WZrTiC3 (P3m1)

This crystal was built from HfZrTiC3 (P3m1; itself made from TiC by substitution) by replacing Hf by W.

GPAW relaxed the cell in PBEsol, with GPAW's PBE PAW data sets, plane waves to 550 eV, Gaussian smearing of 0.1 eV. A copy was also relaxed with the machine-learned potential SevenNet-0.

Computing times, on virtual CPUs of a shared server
Method | k-points | One run
PBEsol (GPAW) | 13×13×5 | 1.7 min on 2 CPUs
rSCAN (Quantum ESPRESSO) | 13×13×5 | not given
SevenNet-0 | n/a | under 1 s on 1 CPU
One run is the wall time to compute the 6-atom cell from scratch, at fixed geometry with those k-points, plus any analysis of its bands, orbitals and charges, which differs between methods.

The density of states is a broadened average over interpolated bands, and can be 20% or more from the value at the Fermi level itself. The formation energy's elemental references include diamond-cubic C.

The crystal is trigonal (P3m1). Its primitive cell in extended XYZ format, in Å:
6
Lattice="3.1329 0 0 -1.5664 2.7131 0 0 0 7.6603" pbc="T T T"
C 0 1.809 1.398
C 0 0 3.831
C 1.566 0.904 6.276
Ti 0 1.809 5.044
Zr 0 0 7.645
W 1.566 0.904 2.617

At 0 K, SevenNet-0 finds no imaginary vibration in a supercell of 24 atoms.

Property | Method and value
Formation energy (eV/atom) | PBEsol gives −0.627, SevenNet-0 gives −0.615
Volume per atom (Å³) | PBEsol gives 10.85, SevenNet-0 gives 11.22
Bulk modulus (GPa) | SevenNet-0 gives 272
Density of states at E_F (states/eV per atom) | PBEsol gives 0.29

It has no band gap in PBEsol.